Relaxed structures: ZrS2

Sheets with different numbers of (0001) layers were taken from layered ZrS2, stacked as in the bulk. Each sheet stands free in vacuum, and its atoms and in-plane lattice relaxed.

ZrS2 (P63/mmc), relaxed in PBE+D3(BJ) (GPAW):
{"group": "P6_3/mmc", "cell": {"a": 3.536, "c": 11.891}, "sites": [["S", "4f", "1/3", "2/3", 0.6184], ["Zr", "2c", "1/3", "2/3", 0.25]]}

A sheet of ZrS2 (P63/mmc), 1 layer, relaxed in PBE+D3(BJ) (GPAW):
3
Lattice="3.5352 0 0 -1.7676 3.0616 0 0 0 16.1332" pbc="T T F"
S 0 2.041 6.491
Zr 1.768 1.021 8.067
S 0 2.041 9.642

A sheet of ZrS2 (P63/mmc), 2 layers, relaxed in PBE+D3(BJ) (GPAW):
6
Lattice="3.5339 0 0 -1.767 3.0605 0 0 0 22.101" pbc="T T F"
S 0 2.04 6.459
Zr 1.767 1.02 8.034
S 0 2.04 9.604
S 1.767 1.02 12.497
Zr 0 2.04 14.067
S 1.767 1.02 15.642

A sheet of ZrS2 (P63/mmc), 4 layers, relaxed in PBE+D3(BJ) (GPAW):
12
Lattice="3.534 0 0 -1.767 3.0606 0 0 0 34.0366" pbc="T T F"
S 0 2.04 6.429
Zr 1.767 1.02 8.003
S 0 2.04 9.573
S 1.767 1.02 12.452
Zr 0 2.04 14.019
S 1.767 1.02 15.587
S 0 2.04 18.449
Zr 1.767 1.02 20.017
S 0 2.04 21.585
S 1.767 1.02 24.463
Zr 0 2.04 26.033
S 1.767 1.02 27.607
